Relaxed structures: ScGaAl

In ScGaAl, every Sc atom was replaced by Zr or Hf. Each began in the structure of ScGaAl, and the atoms and the lattice relaxed within its symmetry.

ScGaAl (Pmma), relaxed in PBEsol:
{"group": "Pmma", "cell": {"a": 4.37, "b": 3.168, "c": 7.57}, "sites": [["Al", "2f", 0.25, 0.5, 0.4157], ["Ga", "2f", 0.25, 0.5, 0.0836], ["Sc", "2e", 0.25, 0, 0.7534]]}

ScGaAl (Pmma), relaxed in r2SCAN+SOC:
{"group": "Pmma", "cell": {"a": 4.373, "b": 3.226, "c": 7.572}, "sites": [["Al", "2f", 0.25, 0.5, 0.4158], ["Ga", "2f", 0.25, 0.5, 0.0837], ["Sc", "2e", 0.25, 0, 0.7526]]}

ScGaAl (Pmma), relaxed in HISS:
{"group": "Pmma", "cell": {"a": 4.355, "b": 3.249, "c": 7.528}, "sites": [["Al", "2f", 0.25, 0.5, 0.416], ["Ga", "2f", 0.25, 0.5, 0.084], ["Sc", "2e", 0.25, 0, 0.7528]]}

ScGaAl (Pmma), relaxed in HSE06:
{"group": "Pmma", "cell": {"a": 4.374, "b": 3.254, "c": 7.558}, "sites": [["Al", "2f", 0.25, 0.5, 0.4162], ["Ga", "2f", 0.25, 0.5, 0.0842], ["Sc", "2e", 0.25, 0, 0.7527]]}

ZrGaAl (Pmma), unstable to distortion according to a learned potential, relaxed in PBEsol (doubtful: it relaxed to a cell whose proportions differ from the given one's by over 8%):
{"group": "Pmma", "cell": {"a": 4.264, "b": 3.315, "c": 7.384}, "sites": [["Al", "2f", 0.25, 0.5, 0.4146], ["Ga", "2f", 0.25, 0.5, 0.0824], ["Zr", "2e", 0.25, 0, 0.751]]}

ZrGaAl (Pmma), unstable to distortion according to a learned potential, relaxed in r2SCAN+SOC:
{"group": "Pmma", "cell": {"a": 4.193, "b": 3.531, "c": 7.263}, "sites": [["Al", "2f", 0.25, 0.5, 0.4138], ["Ga", "2f", 0.25, 0.5, 0.0816], ["Zr", "2e", 0.25, 0, 0.7503]]}

ZrGaAl (Pmma), unstable to distortion according to a learned potential, relaxed in HISS:
{"group": "Pmma", "cell": {"a": 4.173, "b": 3.528, "c": 7.234}, "sites": [["Al", "2f", 0.25, 0.5, 0.414], ["Ga", "2f", 0.25, 0.5, 0.0819], ["Zr", "2e", 0.25, 0, 0.7509]]}

ZrGaAl (Pmma), unstable to distortion according to a learned potential, relaxed in HSE06:
{"group": "Pmma", "cell": {"a": 4.271, "b": 3.369, "c": 7.386}, "sites": [["Al", "2f", 0.25, 0.5, 0.4154], ["Ga", "2f", 0.25, 0.5, 0.0828], ["Zr", "2e", 0.25, 0, 0.7487]]}

HfGaAl (Pmma), unstable to distortion according to a learned potential, relaxed in PBEsol:
{"group": "Pmma", "cell": {"a": 4.362, "b": 3.107, "c": 7.523}, "sites": [["Al", "2f", 0.25, 0.5, 0.4154], ["Ga", "2f", 0.25, 0.5, 0.0831], ["Hf", "2e", 0.25, 0, 0.7507]]}

HfGaAl (Pmma), unstable to distortion according to a learned potential, relaxed in r2SCAN+SOC (doubtful: the k-mesh, or the interpolation on it, may be too coarse):
{"group": "Pmma", "cell": {"a": 4.374, "b": 3.134, "c": 7.514}, "sites": [["Al", "2f", 0.25, 0.5, 0.4153], ["Ga", "2f", 0.25, 0.5, 0.0829], ["Hf", "2e", 0.25, 0, 0.7485]]}

HfGaAl (Pmma), unstable to distortion according to a learned potential, relaxed in HISS:
{"group": "Pmma", "cell": {"a": 4.375, "b": 3.142, "c": 7.493}, "sites": [["Al", "2f", 0.25, 0.5, 0.4156], ["Ga", "2f", 0.25, 0.5, 0.0829], ["Hf", "2e", 0.25, 0, 0.7477]]}

HfGaAl (Pmma), unstable to distortion according to a learned potential, relaxed in HSE06:
{"group": "Pmma", "cell": {"a": 4.403, "b": 3.143, "c": 7.53}, "sites": [["Al", "2f", 0.25, 0.5, 0.4158], ["Ga", "2f", 0.25, 0.5, 0.083], ["Hf", "2e", 0.25, 0, 0.7473]]}
